Relaxed structures: SrAg2GeSi

Films of SrAg2GeSi with (100) faces were cut to different thicknesses. Each has the bulk's composition, and bare surfaces. The in-plane lattice was held at the bulk's, and all atoms relaxed.

SrAg2GeSi (I4mm), relaxed in r2SCAN+rVV10:
{"group": "I4mm", "cell": {"a": 4.397, "c": 10.609}, "sites": [["Ag", "4b", 0, 0.5, 0.2463], ["Ge", "2a", 0, 0, 0.3918], ["Si", "2a", 0, 0, 0.6161], ["Sr", "2a", 0, 0, 0.9995]]}

The (100) surface of SrAg2GeSi (I4mm), 4.4 Å film, relaxed in r2SCAN:
10
Lattice="4.4221 0 0 0 10.6468 0 0 0 15.1862" pbc="T T F"
Ge 2.211 0.864 6.066
Ag 0 2.283 6.101
Sr 2.211 5.874 6.564
Si 2.211 9.326 6.995
Ag 0 8.27 7.403
Ag 2.211 2.946 7.784
Si 0 4.002 8.191
Sr 0 0.551 8.622
Ge 0 6.187 9.12
Ag 2.211 7.607 9.086

The (100) surface of SrAg2GeSi (I4mm), 4.4 Å film, relaxed in PBEsol:
10
Lattice="4.3773 0 0 0 10.5214 0 0 0 15.1862" pbc="T T F"
Ge 2.189 0.99 6.121
Ag 0 2.393 6.304
Sr 2.189 5.611 6.568
Si 2.189 9.206 6.796
Ag 0 8.104 7.121
Ag 2.189 2.843 8.065
Si 0 3.945 8.39
Sr 0 0.35 8.618
Ag 2.189 7.653 8.883
Ge 0 6.251 9.065

The (100) surface of SrAg2GeSi (I4mm), 4.4 Å film, relaxed in r2SCAN+rVV10:
10
Lattice="4.397 0 0 0 10.6104 0 0 0 15.1862" pbc="T T F"
Ge 2.198 0.926 6.096
Ag 0 2.356 6.211
Sr 2.198 5.753 6.554
Si 2.198 9.288 6.866
Ag 0 8.203 7.249
Ag 2.198 2.898 7.937
Si 0 3.983 8.32
Sr 0 0.447 8.632
Ag 2.198 7.661 8.976
Ge 0 6.231 9.09

The (100) surface of SrAg2GeSi (I4mm), 6.6 Å film, relaxed in r2SCAN:
15
Lattice="4.4221 0 0 0 10.6468 0 0 0 17.3724" pbc="T T F"
Ge 2.211 1.123 6.286
Si 2.211 9.439 6.394
Sr 2.211 5.339 6.619
Ag 0 8.228 6.606
Ag 0 2.478 6.668
Sr 0 0.005 8.686
Ag 2.211 2.698 8.686
Si 0 4.065 8.686
Ge 0 6.509 8.686
Ag 2.211 8.037 8.686
Ag 0 2.478 10.705
Sr 2.211 5.339 10.753
Ag 0 8.228 10.767
Si 2.211 9.439 10.978
Ge 2.211 1.123 11.086

The (100) surface of SrAg2GeSi (I4mm), 6.6 Å film, relaxed in PBEsol:
15
Lattice="4.3773 0 0 0 10.5214 0 0 0 17.3724" pbc="T T F"
Ge 2.189 1.147 6.277
Si 2.189 9.305 6.412
Sr 2.189 5.268 6.619
Ag 0 8.113 6.616
Ag 0 2.465 6.671
Sr 0 0.009 8.686
Ag 2.189 2.651 8.686
Si 0 3.999 8.686
Ge 0 6.447 8.686
Ag 2.189 7.947 8.686
Ag 0 2.465 10.702
Sr 2.189 5.268 10.753
Ag 0 8.113 10.756
Si 2.189 9.305 10.96
Ge 2.189 1.147 11.096

The (100) surface of SrAg2GeSi (I4mm), 6.6 Å film, relaxed in r2SCAN+rVV10:
15
Lattice="4.397 0 0 0 10.6104 0 0 0 17.3724" pbc="T T F"
Ge 2.198 1.127 6.285
Si 2.198 9.403 6.392
Sr 2.198 5.319 6.61
Ag 0 8.19 6.621
Ag 0 2.477 6.675
Sr 0 0.008 8.686
Ag 2.198 2.682 8.686
Si 0 4.052 8.686
Ge 0 6.485 8.686
Ag 2.198 8.013 8.686
Ag 0 2.477 10.697
Sr 2.198 5.319 10.763
Ag 0 8.19 10.751
Si 2.198 9.403 10.981
Ge 2.198 1.127 11.088

The (100) surface of SrAg2GeSi (I4mm), 8.7 Å film, relaxed in r2SCAN:
20
Lattice="4.4221 0 0 0 10.6468 0 0 0 19.5586" pbc="T T F"
Ge 2.211 1.217 6.222
Si 2.211 9.552 6.475
Sr 2.211 5.158 6.577
Ag 0 8.295 6.617
Ag 0 2.486 6.659
Ge 0 6.425 8.507
Ag 2.211 8.036 8.622
Si 0 4.022 8.669
Sr 0 0.058 8.765
Ag 2.211 2.662 8.809
Ag 0 7.985 10.749
Sr 2.211 5.381 10.793
Ag 0 2.713 10.936
Si 2.211 9.345 10.889
Ge 2.211 1.102 11.052
Ag 2.211 2.972 12.941
Ag 2.211 7.81 12.899
Sr 0 10.481 12.982
Si 0 4.229 13.083
Ge 0 6.54 13.337

The (100) surface of SrAg2GeSi (I4mm), 8.7 Å film, relaxed in PBEsol:
20
Lattice="4.3773 0 0 0 10.5214 0 0 0 19.5586" pbc="T T F"
Ge 2.189 1.174 6.271
Si 2.189 9.35 6.502
Sr 2.189 5.221 6.588
Ag 0 8.14 6.634
Ag 0 2.466 6.651
Si 0 3.99 8.641
Ge 0 6.403 8.594
Ag 2.189 2.635 8.71
Ag 2.189 7.944 8.697
Sr 0 0.023 8.755
Sr 2.189 5.283 10.804
Ag 0 7.896 10.849
Ag 0 2.684 10.862
Si 2.189 9.251 10.917
Ge 2.189 1.142 10.965
Ag 2.189 2.88 12.925
Ag 2.189 7.727 12.907
Sr 0 10.482 12.97
Si 0 4.089 13.057
Ge 0 6.435 13.288

The (100) surface of SrAg2GeSi (I4mm), 8.7 Å film, relaxed in r2SCAN+rVV10:
20
Lattice="4.397 0 0 0 10.6104 0 0 0 19.5586" pbc="T T F"
Ge 2.198 1.193 6.245
Si 2.198 9.487 6.477
Sr 2.198 5.197 6.571
Ag 0 8.236 6.633
Ag 0 2.483 6.667
Ge 0 6.42 8.547
Si 0 4.024 8.659
Ag 2.198 8.012 8.656
Sr 0 0.043 8.76
Ag 2.198 2.652 8.767
Sr 2.198 5.348 10.799
Ag 0 7.957 10.791
Ag 0 2.707 10.903
Si 2.198 9.33 10.9
Ge 2.198 1.115 11.012
Ag 2.198 2.931 12.926
Ag 2.198 7.788 12.892
Sr 0 10.502 12.987
Si 0 4.181 13.081
Ge 0 6.499 13.313
